Relaxed structures: SrSiO3

In SrSiO3, one Sr atom in 6 (site 1 of 2) was replaced by Sc, Y or Ba. All runs used one cell of 30 atoms, in which the atoms and the lattice relaxed.

Sc substituting for Sr (site 1 of 2) in SrSiO3 (C2/c), 1 in 6, spin-polarized, relaxed in r2SCAN:
{"group": "P-1", "cell": {"a": 6.822, "b": 7.068, "c": 10.9, "alpha": 72.13, "beta": 72.61, "gamma": 61.5}, "sites": [["O", "2i", 0.0088, 0.865, 0.8939], ["O", "2i", 0.1078, 0.9868, 0.6173], ["O", "2i", 0.1872, 0.3689, 0.3873], ["O", "2i", 0.1996, 0.5861, 0.7347], ["O", "2i", 0.244, 0.462, 0.1097], ["O", "2i", 0.3439, 0.2, 0.8901], ["O", "2i", 0.368, 0.6327, 0.2388], ["O", "2i", 0.4189, 0.7915, 0.7629], ["O", "2i", 0.4708, 0.2685, 0.6122], ["Sc", "1c", 0, 0.5, 0], ["Si", "2i", 0.1634, 0.8249, 0.7535], ["Si", "2i", 0.3238, 0.4172, 0.2437], ["Si", "2i", 0.4088, 0.3365, 0.7504], ["Sr", "1f", 0.5, 0, 0.5], ["Sr", "2i", 0.1589, 0.6735, 0.4926], ["Sr", "2i", 0.3253, 0.8487, 0.0011]]}

Sc substituting for Sr (site 1 of 2) in SrSiO3 (C2/c), 1 in 6, spin-polarized, relaxed in PBEsol:
{"group": "P-1", "cell": {"a": 6.785, "b": 7.045, "c": 10.87, "alpha": 72.17, "beta": 72.69, "gamma": 61.57}, "sites": [["O", "2i", 0.0081, 0.8603, 0.8965], ["O", "2i", 0.1075, 0.99, 0.6171], ["O", "2i", 0.1871, 0.3682, 0.3896], ["O", "2i", 0.199, 0.587, 0.7315], ["O", "2i", 0.2382, 0.4621, 0.109], ["O", "2i", 0.339, 0.2032, 0.8931], ["O", "2i", 0.3646, 0.6358, 0.2369], ["O", "2i", 0.4198, 0.7936, 0.7647], ["O", "2i", 0.4743, 0.2645, 0.6124], ["Sc", "1c", 0, 0.5, 0], ["Si", "2i", 0.163, 0.8251, 0.7539], ["Si", "2i", 0.3208, 0.417, 0.2437], ["Si", "2i", 0.4089, 0.3356, 0.751], ["Sr", "1f", 0.5, 0, 0.5], ["Sr", "2i", 0.1595, 0.6734, 0.4915], ["Sr", "2i", 0.3249, 0.8494, 0.0011]]}

Y substituting for Sr (site 1 of 2) in SrSiO3 (C2/c), 1 in 6, relaxed in r2SCAN:
{"group": "P-1", "cell": {"a": 6.97, "b": 7.166, "c": 10.798, "alpha": 71.66, "beta": 71.88, "gamma": 61.27}, "sites": [["O", "2i", 0.0159, 0.8563, 0.9005], ["O", "2i", 0.1124, 0.9769, 0.6151], ["O", "2i", 0.1879, 0.3695, 0.3866], ["O", "2i", 0.1933, 0.581, 0.7516], ["O", "2i", 0.2577, 0.4638, 0.104], ["O", "2i", 0.3416, 0.2069, 0.8966], ["O", "2i", 0.3732, 0.6299, 0.2394], ["O", "2i", 0.417, 0.7892, 0.7627], ["O", "2i", 0.4633, 0.2798, 0.6096], ["Si", "2i", 0.1649, 0.8247, 0.7548], ["Si", "2i", 0.3286, 0.4177, 0.243], ["Si", "2i", 0.4091, 0.3365, 0.7512], ["Sr", "1f", 0.5, 0, 0.5], ["Sr", "2i", 0.1535, 0.6758, 0.4941], ["Sr", "2i", 0.3226, 0.8551, 0.0016], ["Y", "1c", 0, 0.5, 0]]}

Y substituting for Sr (site 1 of 2) in SrSiO3 (C2/c), 1 in 6, relaxed in PBEsol:
{"group": "P-1", "cell": {"a": 6.947, "b": 7.129, "c": 10.777, "alpha": 71.63, "beta": 71.82, "gamma": 61.16}, "sites": [["O", "2i", 0.0143, 0.8573, 0.9025], ["O", "2i", 0.112, 0.9783, 0.6134], ["O", "2i", 0.1864, 0.3689, 0.3888], ["O", "2i", 0.1893, 0.5806, 0.7533], ["O", "2i", 0.2566, 0.4646, 0.1028], ["O", "2i", 0.3415, 0.205, 0.8989], ["O", "2i", 0.37, 0.6332, 0.2393], ["O", "2i", 0.4169, 0.7924, 0.7626], ["O", "2i", 0.4636, 0.2797, 0.6082], ["Si", "2i", 0.1629, 0.8268, 0.755], ["Si", "2i", 0.3265, 0.4178, 0.2434], ["Si", "2i", 0.4094, 0.3343, 0.7517], ["Sr", "1f", 0.5, 0, 0.5], ["Sr", "2i", 0.1549, 0.675, 0.4945], ["Sr", "2i", 0.3235, 0.8535, 0.0014], ["Y", "1c", 0, 0.5, 0]]}

Ba substituting for Sr (site 1 of 2) in SrSiO3 (C2/c), 1 in 6, relaxed in r2SCAN:
{"group": "P-1", "cell": {"a": 7.153, "b": 7.159, "c": 10.963, "alpha": 90.37, "beta": 108.63, "gamma": 118.81}, "sites": [["Ba", "1d", 0.5, 0, 0], ["O", "2i", 0.0015, 0.6337, 0.2557], ["O", "2i", 0.0772, 0.9763, 0.8834], ["O", "2i", 0.0996, 0.1154, 0.3924], ["O", "2i", 0.203, 0.7876, 0.745], ["O", "2i", 0.2168, 0.4179, 0.2531], ["O", "2i", 0.2384, 0.7053, 0.1052], ["O", "2i", 0.252, 0.5337, 0.6019], ["O", "2i", 0.437, 0.6142, 0.8789], ["O", "2i", 0.4432, 0.8174, 0.3826], ["Si", "2i", 0.0092, 0.173, 0.254], ["Si", "2i", 0.2421, 0.5748, 0.7421], ["Si", "2i", 0.2436, 0.6626, 0.2485], ["Sr", "1h", 0.5, 0.5, 0.5], ["Sr", "2i", 0.1737, 0.3277, 0.9994], ["Sr", "2i", 0.1778, 0.8496, 0.5018]]}

Ba substituting for Sr (site 1 of 2) in SrSiO3 (C2/c), 1 in 6, relaxed in PBEsol:
{"group": "P-1", "cell": {"a": 7.132, "b": 7.138, "c": 10.921, "alpha": 90.36, "beta": 108.69, "gamma": 118.91}, "sites": [["Ba", "1d", 0.5, 0, 0], ["O", "2i", 0.0011, 0.6359, 0.2553], ["O", "2i", 0.0797, 0.9785, 0.8855], ["O", "2i", 0.1002, 0.1146, 0.3938], ["O", "2i", 0.206, 0.7906, 0.745], ["O", "2i", 0.219, 0.4176, 0.2529], ["O", "2i", 0.2391, 0.7063, 0.1038], ["O", "2i", 0.2525, 0.5335, 0.6008], ["O", "2i", 0.4399, 0.6162, 0.8812], ["O", "2i", 0.4452, 0.8187, 0.3847], ["Si", "2i", 0.0084, 0.1711, 0.2537], ["Si", "2i", 0.2441, 0.5755, 0.7426], ["Si", "2i", 0.245, 0.6638, 0.2486], ["Sr", "1h", 0.5, 0.5, 0.5], ["Sr", "2i", 0.1732, 0.3282, 0.9994], ["Sr", "2i", 0.1772, 0.8485, 0.5017]]}
